Relaxed structures: GaAl4

One point defect at a time was put into GaAl4: Al vacancy (next to 9 Al and 3 Ga); Ga vacancy; B interstitial. The perfect cell has 35 atoms. Its lattice was held, and the atoms relaxed.

GaAl4 (P-1), relaxed in PBEsol (GPAW):
{"group": "P-1", "cell": {"a": 2.888, "b": 4.919, "c": 6.36, "alpha": 75.2, "beta": 76.87, "gamma": 72.93}, "sites": [["Al", "2i", 0.197, 0.9034, 0.7013], ["Al", "2i", 0.3984, 0.2999, 0.9032], ["Ga", "1g", 0, 0.5, 0.5]]}

A neutral Al vacancy (next to 9 Al and 3 Ga) in GaAl4 (P-1), 35-atom cell, relaxed in PBEsol (GPAW):
34
Lattice="5.9718 0 6.0516 4.7025 7.2212 -0.0103 -3.4332 5.7769 6.0722" pbc="T T T"
Al 3.423 5.814 0.538
Al 0.854 2.859 1.83
Al 5.556 7.225 1.806
Ga 2.982 4.34 3.006
Ga 2.989 7.212 3.03
Ga 3.074 1.399 3.083
Al 5.132 2.867 4.247
Al 0.421 4.331 4.239
Al 5.146 5.766 4.236
Al 0.423 7.227 4.248
Al 5.145 8.665 4.247
Al 2.521 11.578 5.436
Al 2.55 2.9 5.481
Al 7.256 4.34 5.476
Al 2.556 5.774 5.458
Al 7.273 7.222 5.465
Al 2.556 8.655 5.474
Al 4.694 1.408 6.599
Al -0.015 5.777 6.648
Al 4.689 7.214 6.64
Al 4.672 10.13 6.632
Al 4.679 4.324 6.653
Al -0.026 8.661 6.653
Al 2.096 4.349 7.886
Al 6.766 5.775 7.88
Al 2.1 7.209 7.888
Al 6.805 8.668 7.856
Al 2.124 10.133 7.878
Ga 4.151 5.775 9.116
Ga 4.252 8.678 9.07
Ga 8.962 10.085 9.051
Ga 4.342 11.613 9.136
Al 6.412 10.134 10.299
Al 3.791 7.194 11.51

A neutral Ga vacancy in GaAl4 (P-1), 35-atom cell, relaxed in PBEsol (GPAW):
{"group": "P-1", "cell": {"a": 8.502, "b": 8.617, "c": 9.057, "alpha": 70.92, "beta": 77.82, "gamma": 67.51}, "sites": [["Al", "2i", 0.0264, 0.7448, 0.5708], ["Al", "2i", 0.0596, 0.4836, 0.1432], ["Al", "2i", 0.081, 0.2245, 0.7191], ["Al", "2i", 0.1158, 0.969, 0.2831], ["Al", "2i", 0.1692, 0.4563, 0.4292], ["Al", "2i", 0.1991, 0.1953, 0.9981], ["Al", "2i", 0.2267, 0.9425, 0.5695], ["Al", "2i", 0.2557, 0.6885, 0.1433], ["Al", "2i", 0.3155, 0.1697, 0.2832], ["Al", "2i", 0.3375, 0.9174, 0.8592], ["Al", "2i", 0.3705, 0.6558, 0.4298], ["Al", "2i", 0.4004, 0.3986, 0.0005], ["Al", "2i", 0.4558, 0.8858, 0.1429], ["Al", "2i", 0.4872, 0.6286, 0.7149], ["Ga", "2i", 0.1351, 0.729, 0.863], ["Ga", "2i", 0.2821, 0.4333, 0.7167], ["Ga", "2i", 0.4261, 0.1441, 0.5709]]}

A neutral B interstitial in GaAl4 (P-1), 35-atom cell, relaxed in PBEsol (GPAW):
{"group": "P-1", "cell": {"a": 8.502, "b": 8.617, "c": 9.057, "alpha": 70.92, "beta": 77.82, "gamma": 67.51}, "sites": [["Al", "2i", 0.029, 0.7277, 0.5748], ["Al", "2i", 0.0619, 0.4848, 0.1396], ["Al", "2i", 0.083, 0.2339, 0.7193], ["Al", "2i", 0.1222, 0.9686, 0.2744], ["Al", "2i", 0.1722, 0.4574, 0.4257], ["Al", "2i", 0.2008, 0.2022, 0.0001], ["Al", "2i", 0.2427, 0.9385, 0.5782], ["Al", "2i", 0.2596, 0.6844, 0.1426], ["Al", "2i", 0.3191, 0.1739, 0.2804], ["Al", "2i", 0.342, 0.9171, 0.8602], ["Al", "2i", 0.3737, 0.6527, 0.4279], ["Al", "2i", 0.4033, 0.3981, 0.9992], ["Al", "2i", 0.4573, 0.8876, 0.141], ["Al", "2i", 0.4887, 0.6268, 0.7157], ["B", "1b", 0, 0, 0.5], ["Ga", "1a", 0, 0, 0], ["Ga", "2i", 0.1454, 0.7108, 0.8609], ["Ga", "2i", 0.2869, 0.4261, 0.7154], ["Ga", "2i", 0.4269, 0.1451, 0.5721]]}
